Relaxed structures: AlCrRh4Ga2

Hydrostatic pressure was applied to AlCrRh4Ga2. The atoms and the lattice relaxed at each pressure.

AlCrRh4Ga2 (P4/mmm), spin-polarized, relaxed in PBEsol:
{"group": "P4/mmm", "cell": {"a": 4.22, "c": 5.974}, "sites": [["Al", "1a", 0, 0, 0], ["Cr", "1d", 0.5, 0.5, 0.5], ["Ga", "1b", 0, 0, 0.5], ["Ga", "1c", 0.5, 0.5, 0], ["Rh", "4i", 0, 0.5, 0.2467]]}

AlCrRh4Ga2 (P4/mmm), at 3 GPa, spin-polarized, relaxed in PBEsol:
{"group": "P4/mmm", "cell": {"a": 4.201, "c": 5.948}, "sites": [["Al", "1a", 0, 0, 0], ["Cr", "1d", 0.5, 0.5, 0.5], ["Ga", "1b", 0, 0, 0.5], ["Ga", "1c", 0.5, 0.5, 0], ["Rh", "4i", 0, 0.5, 0.2468]]}

AlCrRh4Ga2 (P4/mmm), at 3 GPa, spin-polarized, relaxed in r2SCAN:
{"group": "P4/mmm", "cell": {"a": 4.218, "c": 5.984}, "sites": [["Al", "1a", 0, 0, 0], ["Cr", "1d", 0.5, 0.5, 0.5], ["Ga", "1b", 0, 0, 0.5], ["Ga", "1c", 0.5, 0.5, 0], ["Rh", "4i", 0, 0.5, 0.2451]]}

AlCrRh4Ga2 (P4/mmm), at 6 GPa, spin-polarized, relaxed in PBEsol:
{"group": "P4/mmm", "cell": {"a": 4.183, "c": 5.923}, "sites": [["Al", "1a", 0, 0, 0], ["Cr", "1d", 0.5, 0.5, 0.5], ["Ga", "1b", 0, 0, 0.5], ["Ga", "1c", 0.5, 0.5, 0], ["Rh", "4i", 0, 0.5, 0.2469]]}

AlCrRh4Ga2 (P4/mmm), at 6 GPa, spin-polarized, relaxed in r2SCAN:
{"group": "P4/mmm", "cell": {"a": 4.199, "c": 5.959}, "sites": [["Al", "1a", 0, 0, 0], ["Cr", "1d", 0.5, 0.5, 0.5], ["Ga", "1b", 0, 0, 0.5], ["Ga", "1c", 0.5, 0.5, 0], ["Rh", "4i", 0, 0.5, 0.2453]]}

AlCrRh4Ga2 (P4/mmm), at 9 GPa, spin-polarized, relaxed in PBEsol:
{"group": "P4/mmm", "cell": {"a": 4.166, "c": 5.901}, "sites": [["Al", "1a", 0, 0, 0], ["Cr", "1d", 0.5, 0.5, 0.5], ["Ga", "1b", 0, 0, 0.5], ["Ga", "1c", 0.5, 0.5, 0], ["Rh", "4i", 0, 0.5, 0.2469]]}

AlCrRh4Ga2 (P4/mmm), at 9 GPa, spin-polarized, relaxed in r2SCAN:
{"group": "P4/mmm", "cell": {"a": 4.183, "c": 5.933}, "sites": [["Al", "1a", 0, 0, 0], ["Cr", "1d", 0.5, 0.5, 0.5], ["Ga", "1b", 0, 0, 0.5], ["Ga", "1c", 0.5, 0.5, 0], ["Rh", "4i", 0, 0.5, 0.2455]]}

AlCrRh4Ga2 (P4/mmm), at 12 GPa, spin-polarized, relaxed in PBEsol:
{"group": "P4/mmm", "cell": {"a": 4.15, "c": 5.879}, "sites": [["Al", "1a", 0, 0, 0], ["Cr", "1d", 0.5, 0.5, 0.5], ["Ga", "1b", 0, 0, 0.5], ["Ga", "1c", 0.5, 0.5, 0], ["Rh", "4i", 0, 0.5, 0.247]]}

AlCrRh4Ga2 (P4/mmm), at 12 GPa, spin-polarized, relaxed in r2SCAN:
{"group": "P4/mmm", "cell": {"a": 4.167, "c": 5.909}, "sites": [["Al", "1a", 0, 0, 0], ["Cr", "1d", 0.5, 0.5, 0.5], ["Ga", "1b", 0, 0, 0.5], ["Ga", "1c", 0.5, 0.5, 0], ["Rh", "4i", 0, 0.5, 0.2456]]}
